Relaxed structures: Y6Ge2SnSe3

In Y6Ge2SnSe3, one Ge atom in 6 was replaced by P or Sb. All runs used one cell of 36 atoms, in which the atoms and the lattice relaxed.

Y6Ge2SnSe3 (P-1), relaxed in r2SCAN:
{"group": "P-1", "cell": {"a": 4.157, "b": 8.413, "c": 9.369, "alpha": 76.9, "beta": 77.19, "gamma": 89.99}, "sites": [["Ge", "2i", 0.333, 0.6651, 0.3338], ["Se", "1c", 0, 0.5, 0], ["Se", "2i", 0.3337, 0.1677, 0.3326], ["Sn", "1a", 0, 0, 0], ["Y", "2i", 0.169, 0.0975, 0.6622], ["Y", "2i", 0.1714, 0.575, 0.6571], ["Y", "2i", 0.4957, 0.7425, 0.0086]]}

Y6Ge2SnSe3 (P-1), relaxed in PBEsol:
{"group": "P-1", "cell": {"a": 4.088, "b": 8.291, "c": 9.222, "alpha": 76.76, "beta": 77.22, "gamma": 89.99}, "sites": [["Ge", "2i", 0.3333, 0.666, 0.3335], ["Se", "1c", 0, 0.5, 0], ["Se", "2i", 0.3343, 0.1678, 0.3314], ["Sn", "1a", 0, 0, 0], ["Y", "2i", 0.1702, 0.5772, 0.6596], ["Y", "2i", 0.1703, 0.0943, 0.6598], ["Y", "2i", 0.497, 0.7396, 0.0062]]}

Y6Ge2SnSe3 (P-1), relaxed in HSE06:
{"group": "P-1", "cell": {"a": 4.149, "b": 8.397, "c": 9.351, "alpha": 77.08, "beta": 77.2, "gamma": 89.98}, "sites": [["Ge", "2i", 0.3331, 0.665, 0.3336], ["Se", "1c", 0, 0.5, 0], ["Se", "2i", 0.3336, 0.1676, 0.3326], ["Sn", "1a", 0, 0, 0], ["Y", "2i", 0.1691, 0.0976, 0.6623], ["Y", "2i", 0.1715, 0.5752, 0.6568], ["Y", "2i", 0.4957, 0.7422, 0.0087]]}

P substituting for Ge in Y6Ge2SnSe3 (P-1), 1 in 6, relaxed in r2SCAN:
36
Lattice="-1.9497 -4.1488 8.1554 -9.1078 -6.2258 -0.0262 9.1076 -6.2256 0.0237" pbc="T T T"
Sn 0.001 -8.305 -0.002
Y 2.885 -8.297 0.802
Y -6.217 -6.224 0.776
Y 2.89 -4.153 0.804
Se -3.352 -10.377 1.355
Se 5.757 -8.307 1.369
Se -3.355 -6.218 1.371
Y -0.426 -10.374 2.096
Y -0.418 -6.228 2.096
Y -0.429 -2.074 2.095
Ge 2.393 -10.383 2.748
Ge -6.714 -8.295 2.723
Ge 2.39 -6.223 2.742
Y -3.963 -8.296 3.466
Y 5.16 -6.223 3.478
Y -3.963 -4.154 3.469
Se -0.968 -12.451 4.076
Se -0.995 -8.291 4.079
Se -0.993 -4.159 4.078
Y 2.016 -12.452 4.689
Y -7.112 -10.378 4.678
Y 1.996 -8.298 4.704
Ge -4.339 -10.365 5.417
Ge 4.767 -8.311 5.436
P -4.345 -6.225 5.409
Y -1.525 -14.525 6.051
Y -1.527 -10.376 6.054
Y -1.553 -6.223 6.062
Se 1.423 -10.387 6.793
Se -7.685 -8.287 6.768
Se 1.395 -6.224 6.797
Y -4.82 -8.292 7.336
Y -4.836 -12.452 7.355
Y 4.287 -10.382 7.361
Sn -1.947 -8.295 8.151
Sn -1.95 -4.15 8.151

P substituting for Ge in Y6Ge2SnSe3 (P-1), 1 in 6, relaxed in PBEsol:
36
Lattice="-1.9299 -4.0765 8.0515 -8.9708 -6.1161 -0.0147 8.9714 -6.1168 0.0131" pbc="T T T"
Sn 0.005 -12.228 0
Sn 0.001 -8.159 -0.001
Sn 0.006 -4.079 -0.001
Y 2.871 -8.153 0.767
Y -6.093 -6.113 0.753
Y 2.878 -4.081 0.768
Se -3.291 -10.196 1.343
Se 5.678 -8.163 1.348
Se -3.293 -6.106 1.354
Y -0.449 -10.19 2.1
Y -0.443 -6.119 2.097
Y -0.454 -2.039 2.092
Ge 2.35 -10.197 2.702
Ge -6.621 -8.152 2.685
Ge 2.35 -6.115 2.698
Y -3.887 -8.139 3.418
Y 5.107 -6.116 3.41
Y -3.886 -4.093 3.424
Se -0.957 -12.233 4.024
Se -0.982 -8.146 4.03
Se -0.98 -4.085 4.026
Y 1.972 -12.234 4.645
Y -7.035 -10.195 4.643
Y 1.938 -8.153 4.66
P -4.286 -6.116 5.347
Ge -4.277 -10.186 5.356
Ge 4.692 -8.161 5.367
Y -1.482 -14.271 5.949
Y -1.485 -10.195 5.95
Y -1.534 -6.114 5.958
Se 1.382 -10.204 6.702
Se -7.59 -8.143 6.688
Se 1.352 -6.115 6.706
Y -4.803 -12.232 7.287
Y 4.192 -10.214 7.271
Y -4.778 -8.133 7.254

P substituting for Ge in Y6Ge2SnSe3 (P-1), 1 in 6, relaxed in HSE06:
36
Lattice="-1.9377 -4.1441 8.1363 -9.0883 -6.2198 -0.0355 9.0875 -6.2186 0.0322" pbc="T T T"
Y 2.878 -8.288 0.802
Y -6.203 -6.218 0.768
Y 2.885 -4.148 0.805
Se -3.344 -10.367 1.348
Se 5.745 -8.298 1.368
Se -3.347 -6.212 1.366
Y -0.427 -10.363 2.09
Y -0.418 -6.222 2.09
Y -0.43 -2.072 2.088
Ge 2.387 -10.372 2.744
Ge -6.699 -8.286 2.71
Ge 2.385 -6.215 2.738
Y -3.953 -8.285 3.456
Y 5.151 -6.216 3.474
Y -3.953 -4.152 3.458
Se -0.962 -12.437 4.065
Se -0.991 -8.281 4.069
Se -0.989 -4.156 4.067
Y 2.018 -12.438 4.681
Y -7.091 -10.367 4.662
Y 1.997 -8.288 4.697
Ge -4.322 -10.354 5.402
Ge 4.764 -8.302 5.428
P -4.33 -6.218 5.393
Y -1.514 -14.509 6.036
Y -1.515 -10.365 6.039
Y -1.546 -6.216 6.049
Se -7.66 -8.277 6.747
Se 1.428 -10.377 6.78
Se 1.398 -6.218 6.785
Y -4.818 -12.44 7.337
Y 4.287 -10.374 7.348
Y -4.8 -8.28 7.314
Sn -1.937 -12.44 8.133
Sn -1.934 -8.287 8.132
Sn -1.937 -4.144 8.132

Sb substituting for Ge in Y6Ge2SnSe3 (P-1), 1 in 6, relaxed in r2SCAN:
36
Lattice="-1.9497 -4.1795 8.1835 -9.1512 -6.2734 -0.0375 9.1511 -6.2733 0.0334" pbc="T T T"
Sn 0.004 -8.363 -0.003
Y 2.89 -8.354 0.797
Y -6.263 -6.271 0.778
Y 2.877 -4.191 0.811
Se -3.375 -10.453 1.355
Se 5.784 -8.344 1.371
Se -3.38 -6.295 1.381
Y -0.41 -10.447 2.094
Y -0.413 -6.277 2.106
Y -0.419 -2.094 2.096
Ge 2.408 -10.454 2.748
Ge -6.748 -8.364 2.718
Ge 2.4 -6.273 2.752
Y -3.969 -8.454 3.405
Y -3.963 -4.084 3.398
Y 5.171 -6.274 3.5
Se -0.997 -12.544 4.078
Se -0.976 -8.366 4.092
Se -0.975 -4.18 4.093
Y 1.915 -12.545 4.671
Y -7.136 -10.456 4.672
Y 2.018 -8.363 4.708
Ge -4.355 -10.459 5.428
Sb -4.338 -6.272 5.443
Ge 4.798 -8.358 5.46
Y -1.528 -14.634 6.082
Y -1.532 -10.454 6.081
Y -1.39 -6.272 6.125
Se 1.424 -10.45 6.818
Se -7.728 -8.364 6.784
Se 1.452 -6.273 6.834
Y -4.831 -12.543 7.367
Y -4.865 -8.473 7.445
Y 4.292 -10.349 7.472
Sn 7.197 -10.453 8.215
Sn -1.959 -8.363 8.18

Sb substituting for Ge in Y6Ge2SnSe3 (P-1), 1 in 6, relaxed in PBEsol:
36
Lattice="-1.932 -4.1049 8.0766 -9.0144 -6.162 -0.0246 9.0135 -6.1605 0.0204" pbc="T T T"
Sn 0.007 -8.214 -0.001
Y 2.878 -8.206 0.762
Y -6.142 -6.162 0.755
Y 2.865 -4.112 0.774
Se -3.316 -10.266 1.345
Se 5.708 -8.19 1.339
Se -3.322 -6.187 1.375
Y -0.439 -10.264 2.094
Y -0.44 -6.163 2.104
Y -0.444 -2.055 2.096
Ge 2.362 -10.266 2.701
Ge -6.654 -8.215 2.685
Ge 2.356 -6.16 2.703
Y -3.884 -4.021 3.346
Y -3.891 -8.295 3.358
Y 5.113 -6.16 3.426
Se -0.997 -12.32 4.022
Se -0.967 -8.217 4.038
Se -0.967 -4.104 4.039
Y 1.864 -12.321 4.628
Y -7.058 -10.271 4.638
Y 1.959 -8.212 4.659
Ge -4.295 -10.274 5.371
Ge 4.721 -8.208 5.384
Sb -4.279 -6.16 5.383
Y -1.489 -14.371 5.974
Y -1.492 -10.269 5.974
Y -1.36 -6.16 6.008
Se 1.38 -10.262 6.722
Se -7.634 -8.215 6.703
Se 1.419 -6.161 6.741
Y -4.795 -12.322 7.302
Y 4.186 -10.172 7.379
Y -4.833 -8.312 7.369
Sn -1.94 -8.212 8.072
Sn -1.936 -4.106 8.072

Sb substituting for Ge in Y6Ge2SnSe3 (P-1), 1 in 6, relaxed in HSE06:
36
Lattice="-1.9367 -4.1759 8.1628 -9.1309 -6.2691 -0.0478 9.1301 -6.2679 0.0429" pbc="T T T"
Sn 0.004 -8.356 -0.003
Y 2.884 -8.347 0.797
Y -6.25 -6.267 0.768
Y 2.87 -4.187 0.811
Se -3.367 -10.446 1.347
Se 5.772 -8.337 1.371
Se -3.373 -6.29 1.375
Y -0.409 -10.44 2.086
Y -0.412 -6.272 2.098
Y -0.418 -2.092 2.09
Ge 2.403 -10.446 2.744
Ge -6.731 -8.357 2.704
Ge 2.396 -6.267 2.748
Y -3.958 -8.446 3.393
Y -3.951 -4.082 3.385
Y 5.163 -6.269 3.496
Se -0.991 -12.534 4.068
Se -0.971 -8.358 4.081
Se -0.97 -4.177 4.083
Y 1.917 -12.535 4.663
Y -7.115 -10.447 4.655
Y 2.019 -8.357 4.7
Ge -4.338 -10.45 5.411
Sb -4.32 -6.267 5.426
Ge 4.794 -8.352 5.452
Y -1.517 -14.622 6.068
Y -1.52 -10.445 6.067
Y -1.38 -6.266 6.111
Se 1.429 -10.442 6.804
Se -7.702 -8.356 6.76
Se 1.457 -6.268 6.82
Y -4.811 -12.534 7.346
Y -4.846 -8.465 7.422
Y 4.291 -10.342 7.459
Sn -1.947 -8.355 8.159
Sn -1.942 -4.177 8.16
